Relaxed structures: CdAs2

In CdAs2, a fraction x of the Cd atoms was replaced by Zn. Every composition used one cell of 12 atoms with 4 of these sites, and the atoms and the lattice relaxed.

CdAs2 (I4122), relaxed in PBE+D3(BJ) (SIESTA):
{"group": "I4_122", "cell": {"a": 7.925, "c": 4.718}, "sites": [["As", "8f", 0.0544, 0.25, 0.625], ["Cd", "4a", 0, 0, 0]]}

ZnCdAs4 (F222), relaxed in PBEsol (our DFT code):
{"group": "F222", "cell": {"a": 4.509, "b": 10.715, "c": 11.232}, "sites": [["As", "16k", 0.1149, 0.1032, 0.3447], ["Cd", "4a", 0, 0, 0], ["Zn", "4d", 0.25, 0.25, 0.75]]}

ZnCdAs4 (F222), relaxed in PBE+D3(BJ) (SIESTA):
{"group": "F222", "cell": {"a": 4.556, "b": 10.723, "c": 11.19}, "sites": [["As", "16k", 0.1146, 0.1049, 0.3469], ["Cd", "4a", 0, 0, 0], ["Zn", "4d", 0.25, 0.25, 0.75]]}
